Computed properties of Al4Sb2AsBi (I-42m)

This crystal was derived from Ga4Sb3Bi (P-4m2; itself made from GaSb by substitution) by replacing Ga by Al, then replacing 33.3% of the Sb by As in an ordered pattern.

The geometry is from PBE (VASP, 450 eV cutoff) under symmetry constraints. Single-point runs followed with the hybrid HSE06@PBE (GPAW). Values from the machine-learned potential PET-OMAD-S follow a separate relaxation.

Computing times, on virtual CPUs of a shared server
Method | k-points | One run
PBE (VASP) | 4×4×4 | not given
mBJ (VASP) | 4×4×4 | not given
HSE06@PBE (GPAW) | 2×2×2 | 7.2 min on 4 CPUs
PET-OMAD-S | n/a | under 1 s on 1 CPU
One run is the wall time to compute the 16-atom cell from scratch, at fixed geometry with those k-points, plus any analysis of its bands, orbitals and charges, which differs between methods.

Spin-orbit coupling is left out of the properties listed below, though the crystal holds Bi.

Property | PBE | HSE06@PBE | PET-OMAD-S
Band gap (eV) | 0.64 | 1.26 | n/a
Formation energy (eV/atom) | −0.164 | n/a | −0.117
Volume per atom (Å³) | 29.09 | n/a | 28.06
Bulk modulus (GPa) | n/a | n/a | 51

In PBE the gap is direct in this ordered cell; the valence edge is mainly Bi p and Sb p.

At 0 K, PET-OMAD-S finds no imaginary vibration in a supercell of 64 atoms. Its PBE energy of mixing from Al4Sb3Bi and Al4As3Bi in the P-4m2 structure is +10 meV/atom.

The crystal is tetragonal (I-42m). Its primitive cell in extended XYZ format, in Å:
16
Lattice="4.3495 4.3495 0 4.3495 -4.3495 0 0 4.3495 -12.3026" pbc="T T T"
Al 6.593 0 -1.663
Al 2.106 0 -1.663
Al 4.35 2.106 -10.64
Al 4.35 6.593 -10.64
Al 2.033 4.35 -7.723
Al 6.666 4.35 -7.723
Al 4.35 2.316 -4.579
Al 4.35 -2.316 -4.579
As 4.35 0 -9.222
As 4.35 4.35 -3.08
Sb 4.35 4.35 -9.134
Sb 6.524 2.175 -6.151
Sb 2.175 2.175 -6.151
Sb 4.35 0 -3.168
Bi 2.175 2.175 0
Bi 2.175 -2.175 0